Relaxed structures: Nb6Fe7

The amount of Hf in Nb6Fe7 was varied, by putting it in place of one Nb atom (8-fold site) in cells of 52 and 13 atoms. In each cell the atoms and the lattice relaxed.

Hf substituting for Nb (8-fold site) in Nb6Fe7 (R-3m), 4.17% Hf, spin-polarized, relaxed in PBEsol:
{"group": "R3m", "cell": {"a": 9.612, "c": 26.403}, "sites": [["Fe", "3a", 0, 0, 0.5001], ["Fe", "9b", 0.0832, 0.1663, 0.7589], ["Fe", "9b", 0.0836, 0.1672, 0.5743], ["Fe", "9b", 0.1664, 0.0832, 0.2412], ["Fe", "9b", 0.1667, 0.0833, 0.4258], ["Fe", "9b", 0.1667, 0.3334, 0.8336], ["Fe", "18c", 0.0007, 0.2518, 0.093], ["Fe", "18c", 0.083, 0.4159, 0.574], ["Hf", "3a", 0, 0, 0.049], ["Nb", "3a", 0, 0, 0.1536], ["Nb", "3a", 0, 0, 0.334], ["Nb", "3a", 0, 0, 0.6661], ["Nb", "3a", 0, 0, 0.8476], ["Nb", "3a", 0, 0, 0.9475], ["Nb", "9b", 0, 0.5, 0.0493], ["Nb", "9b", 0.0006, 0.5003, 0.3336], ["Nb", "9b", 0.1667, 0.3334, 0.4848], ["Nb", "9b", 0.1668, 0.3336, 0.2838], ["Nb", "9b", 0.1669, 0.3338, 0.9992], ["Nb", "9b", 0.1669, 0.3339, 0.1821]]}

Hf substituting for Nb (8-fold site) in Nb6Fe7 (R-3m), 4.17% Hf, spin-polarized, relaxed in r2SCAN (doubtful):
{"group": "R3m", "cell": {"a": 9.839, "c": 27.086}, "sites": [["Fe", "3a", 0, 0, 0], ["Fe", "9b", 0.0829, 0.1658, 0.2589], ["Fe", "9b", 0.0836, 0.1672, 0.0743], ["Fe", "9b", 0.1658, 0.0829, 0.7412], ["Fe", "9b", 0.1667, 0.3335, 0.3334], ["Fe", "9b", 0.1672, 0.0836, 0.9257], ["Fe", "18c", 0.0008, 0.2512, 0.5926], ["Fe", "18c", 0.0832, 0.4157, 0.0741], ["Hf", "3a", 0, 0, 0.5471], ["Nb", "3a", 0, 0, 0.1685], ["Nb", "3a", 0, 0, 0.3489], ["Nb", "3a", 0, 0, 0.4507], ["Nb", "3a", 0, 0, 0.6528], ["Nb", "3a", 0, 0, 0.8319], ["Nb", "9b", 0, 0.5, 0.6509], ["Nb", "9b", 0.0005, 0.5003, 0.8312], ["Nb", "9b", 0.1667, 0.3334, 0.7866], ["Nb", "9b", 0.1667, 0.3334, 0.8802], ["Nb", "9b", 0.1671, 0.3341, 0.5013], ["Nb", "9b", 0.1671, 0.3342, 0.6829]]}

Hf substituting for Nb (8-fold site) in Nb6Fe7 (R-3m), 16.7% Hf, spin-polarized, relaxed in PBEsol:
13
Lattice="2.4064 4.1679 0 -2.4064 4.1679 0 0 -2.7786 8.8907" pbc="T T T"
Nb 0 2.779 0.344
Fe -1.203 4.863 1.954
Fe 1.203 4.863 1.954
Fe 0 6.946 1.954
Hf 0 2.779 3.151
Nb 0 0 4.45
Nb 0 5.557 4.481
Nb 0 2.779 5.853
Fe 0 -1.387 6.91
Fe -1.201 0.694 6.91
Fe 1.201 0.694 6.91
Nb 0 2.779 8.499
Fe 0 5.557 8.863

Hf substituting for Nb (8-fold site) in Nb6Fe7 (R-3m), 16.7% Hf, spin-polarized, relaxed in r2SCAN (doubtful):
13
Lattice="2.4642 4.2681 0 -2.4642 4.2681 0 0 -2.8454 9.1163" pbc="T T T"
Nb 0 2.845 0.376
Fe -1.228 4.982 2.012
Fe 1.228 4.982 2.012
Fe 0 7.109 2.012
Hf 0 2.845 3.27
Nb 0 5.691 4.545
Nb 0 0 4.634
Nb 0 2.845 5.89
Fe 0 -1.417 7.094
Fe -1.227 0.709 7.094
Fe 1.227 0.709 7.094
Nb 0 2.845 8.665
Fe 0 -2.845 9.115

Hf substituting for Nb (8-fold site) in Nb6Fe7 (R-3m), 16.7% Hf, spin-polarized, relaxed in HSE06 (doubtful):
13
Lattice="2.4969 4.3247 0 -2.4969 4.3247 0 0 -2.8832 9.1977" pbc="T T T"
Nb 0 2.883 0.345
Fe -1.25 5.045 2.045
Fe 1.25 5.045 2.045
Fe 0 7.209 2.045
Hf 0 2.883 3.332
Nb 0 5.766 4.596
Nb 0 0 4.709
Nb 0 2.883 5.917
Fe 0 -1.443 7.147
Fe -1.25 0.721 7.147
Fe 1.25 0.721 7.147
Nb 0 2.883 8.717
Fe 0 5.766 9.192
